Crystal record: WTiO4 (P-421m)

The starting structure is that of TiO2 (P4_2/mnm), with 1/2 of the Ti replaced by W in one ordered arrangement.

How was it computed?
The geometry is from PBE (420 eV cutoff) under symmetry constraints. Values from the machine-learned potential PET-OMat-S and r2SCAN follow a separate relaxation.

Computing times, on virtual CPUs of a shared Intel Xeon (Granite Rapids) server
Method | k-points | One run
PBE | 7×7×6 | 96 s on 1 CPU
r2SCAN | 7×7×6 | 47 s on 1 CPU
PET-OMat-S | n/a | under 1 s on 1 CPU
One run is the wall time to compute the 12-atom cell from scratch, at fixed geometry with those k-points, plus any analysis of its bands, orbitals and charges, which differs between methods.

Spin-orbit coupling is left out of the properties listed below, though the crystal holds W. The density of states is a broadened average over interpolated bands, and can be 20% or more from the value at the Fermi level itself.

Where are the atoms?
{"space_group": "P-421m (No. 113)", "abc_angstrom": [4.798, 4.798, 5.787], "angles": [90, 90, 90], "sites": [["O", "4e", 0.2069, 0.7069, 0.1299], ["O", "4e", 0.2899, 0.2101, 0.3869], ["Ti", "2c", 0.5, 0, 0.1165], ["W", "2c", 0, 0.5, 0.3698]]}

What does the calculation predict?
Method | Band gap (eV) | Formation energy (eV/atom) | Volume per atom (Å³) | Density of states within 0.4 eV of E_F (states/eV per atom)
PBE | 0.00 | −2.404 | 11.10 | 0.51
PET-OMat-S | n/a | n/a | 11.56 | n/a
r2SCAN | 0.51 | −2.641 | 10.89 | n/a

It has no band gap in PBE, and the states at the Fermi level are mainly W d and Ti d.

What is known of its stability?
At 0 K, PET-OMat-S finds it unstable, with imaginary vibration at the zone centre (down to 128i cm⁻¹).